Relaxed structures: Ti4Fe5Ga

Films of Ti4Fe5Ga with (101) faces were cut to different thicknesses. Each has the bulk's composition, and bare surfaces. Indices refer to the conventional cell of the ordered crystal (P4/mmm). On the cubic axes of the simpler crystal in which Ti and Ga aren't told apart, (101) is of the type {510}. The in-plane lattice was held at the bulk's, and all atoms relaxed.

The (101) surface of Ti4Fe5Ga (P4/mmm), 5.7 Å film, spin-polarized, relaxed in r2SCAN (doubtful):
20
Lattice="14.7709 0 0 0 2.9325 0 0 0 18.1506" pbc="T T F"
Ti 1.308 0 6.422
Fe 9.205 1.466 6.519
Fe 11.756 1.466 6.89
Ti 4.383 0 6.958
Ga 7.288 0 7.494
Fe 14.392 1.466 7.547
Fe 2.579 1.466 7.961
Ti 9.931 0 8.338
Fe 5.48 1.466 8.566
Ti 12.723 0 8.81
Ti 0.879 0 9.34
Fe 8.122 1.466 9.585
Ti 3.671 0 9.813
Fe 11.023 1.466 10.19
Fe 13.981 1.466 10.603
Ga 6.313 0 10.656
Ti 9.219 0 11.193
Fe 1.846 1.466 11.26
Fe 4.397 1.466 11.632
Ti 12.293 0 11.729

The (101) surface of Ti4Fe5Ga (P4/mmm), 5.7 Å film, spin-polarized, relaxed in PBEsol:
20
Lattice="14.6583 0 0 0 2.916 0 0 0 18.1506" pbc="T T F"
Ti 1.177 0 6.629
Fe 9.027 1.458 6.583
Fe 11.423 1.458 6.882
Ti 4.299 0 7.091
Ga 7.156 0 7.564
Fe 14.473 1.458 7.747
Fe 2.575 1.458 8.083
Ti 9.806 0 8.293
Ti 12.657 0 8.631
Fe 5.38 1.458 8.588
Ti 0.841 0 9.52
Fe 8.118 1.458 9.563
Ti 3.692 0 9.858
Fe 10.923 1.458 10.068
Fe 13.683 1.458 10.403
Ga 6.342 0 10.587
Ti 9.199 0 11.059
Fe 2.075 1.458 11.269
Ti 12.321 0 11.521
Fe 4.471 1.458 11.568

The (101) surface of Ti4Fe5Ga (P4/mmm), 8.6 Å film, spin-polarized, relaxed in r2SCAN (doubtful):
30
Lattice="14.7709 0 0 0 2.9325 0 0 0 21.0083" pbc="T T F"
Fe 9.245 1.466 6.267
Ti 1.395 0 6.449
Fe 11.798 1.466 6.776
Ti 4.379 0 6.994
Ga 7.299 0 7.163
Fe 14.432 1.466 7.5
Ti 9.92 0 8.119
Fe 2.647 1.466 8.067
Fe 5.631 1.466 8.547
Ti 12.731 0 8.744
Fe 8.108 1.466 9.232
Ti 0.886 0 9.346
Ti 3.795 0 9.905
Fe 10.969 1.466 9.963
Ga 6.509 0 10.504
Fe 13.894 1.466 10.504
Fe 2.049 1.466 11.045
Ti 9.222 0 11.103
Ti 12.131 0 11.663
Fe 4.909 1.466 11.777
Ti 0.287 0 12.264
Fe 7.387 1.466 12.461
Ti 3.098 0 12.889
Fe 10.371 1.466 12.941
Fe 13.356 1.466 13.508
Ga 5.719 0 13.846
Ti 8.638 0 14.014
Fe 1.219 1.466 14.232
Ti 11.622 0 14.559
Fe 3.772 1.466 14.741

The (101) surface of Ti4Fe5Ga (P4/mmm), 8.6 Å film, spin-polarized, relaxed in PBEsol:
30
Lattice="14.6583 0 0 0 2.916 0 0 0 21.0083" pbc="T T F"
Fe 9.049 1.458 6.51
Ti 1.207 0 6.602
Fe 11.466 1.458 6.918
Ti 4.31 0 7.142
Ga 7.153 0 7.491
Fe 14.474 1.458 7.696
Fe 2.582 1.458 8.145
Ti 9.798 0 8.26
Fe 5.392 1.458 8.624
Ti 12.682 0 8.688
Ti 0.856 0 9.421
Fe 8.115 1.458 9.382
Ti 3.75 0 9.934
Fe 10.948 1.458 9.952
Ga 6.459 0 10.504
Fe 13.788 1.458 10.504
Ti 9.168 0 11.074
Fe 1.97 1.458 11.056
Ti 12.062 0 11.587
Fe 4.803 1.458 11.627
Ti 0.237 0 12.32
Fe 7.526 1.458 12.385
Ti 3.12 0 12.748
Fe 10.336 1.458 12.863
Fe 13.102 1.458 13.312
Ga 5.765 0 13.517
Ti 8.608 0 13.866
Fe 1.452 1.458 14.091
Ti 11.711 0 14.406
Fe 3.869 1.458 14.499

The (101) surface of Ti4Fe5Ga (P4/mmm), 11.4 Å film, spin-polarized, relaxed in r2SCAN (doubtful):
40
Lattice="14.7709 0 0 0 2.9325 0 0 0 23.866" pbc="T T F"
Ti 1.371 0 6.428
Fe 9.179 1.466 6.354
Fe 11.748 1.466 6.799
Ti 4.363 0 7.038
Ga 7.278 0 7.387
Fe 14.439 1.466 7.487
Fe 2.607 1.466 8.066
Ti 9.908 0 8.216
Fe 5.5 1.466 8.594
Ti 12.735 0 8.743
Ti 0.858 0 9.332
Fe 8.185 1.466 9.318
Ti 3.749 0 9.922
Fe 11.043 1.466 9.954
Ga 6.516 0 10.502
Fe 13.896 1.466 10.477
Fe 1.995 1.466 11.025
Ti 9.253 0 11.069
Ti 12.159 0 11.648
Fe 4.824 1.466 11.612
Ti 0.274 0 12.218
Fe 7.609 1.466 12.254
Ti 3.18 0 12.797
Fe 10.438 1.466 12.841
Ga 5.916 0 13.364
Fe 13.308 1.466 13.389
Ti 8.684 0 13.944
Fe 1.39 1.466 13.912
Ti 11.574 0 14.534
Fe 4.248 1.466 14.548
Ti 14.468 0 15.123
Fe 6.933 1.466 15.272
Ti 2.525 0 15.65
Fe 9.826 1.466 15.8
Fe 12.765 1.466 16.379
Ga 5.155 0 16.479
Ti 8.07 0 16.828
Fe 0.684 1.466 17.067
Ti 11.062 0 17.438
Fe 3.253 1.466 17.512

The (101) surface of Ti4Fe5Ga (P4/mmm), 11.4 Å film, spin-polarized, relaxed in PBEsol:
40
Lattice="14.6583 0 0 0 2.916 0 0 0 23.866" pbc="T T F"
Fe 9.057 1.458 6.508
Ti 1.208 0 6.597
Fe 11.465 1.458 6.926
Ti 4.306 0 7.151
Ga 7.155 0 7.492
Fe 14.487 1.458 7.697
Fe 2.583 1.458 8.155
Ti 9.803 0 8.267
Fe 5.389 1.458 8.626
Ti 12.682 0 8.703
Ti 0.866 0 9.411
Fe 8.129 1.458 9.353
Ti 3.747 0 9.95
Fe 10.97 1.458 9.95
Ga 6.463 0 10.469
Fe 13.778 1.458 10.499
Ti 9.17 0 11.075
Fe 1.987 1.458 11.074
Ti 12.072 0 11.613
Fe 4.804 1.458 11.621
Fe 7.534 1.458 12.245
Ti 0.266 0 12.253
Ti 3.168 0 12.791
Fe 10.351 1.458 12.792
Ga 5.875 0 13.397
Fe 13.218 1.458 13.367
Ti 8.591 0 13.916
Fe 1.368 1.458 13.916
Ti 11.472 0 14.455
Fe 4.209 1.458 14.513
Ti 14.314 0 15.163
Fe 6.949 1.458 15.24
Ti 2.535 0 15.599
Fe 9.755 1.458 15.711
Fe 12.509 1.458 16.169
Ga 5.183 0 16.374
Ti 8.032 0 16.715
Fe 0.873 1.458 16.94
Ti 11.13 0 17.269
Fe 3.281 1.458 17.358
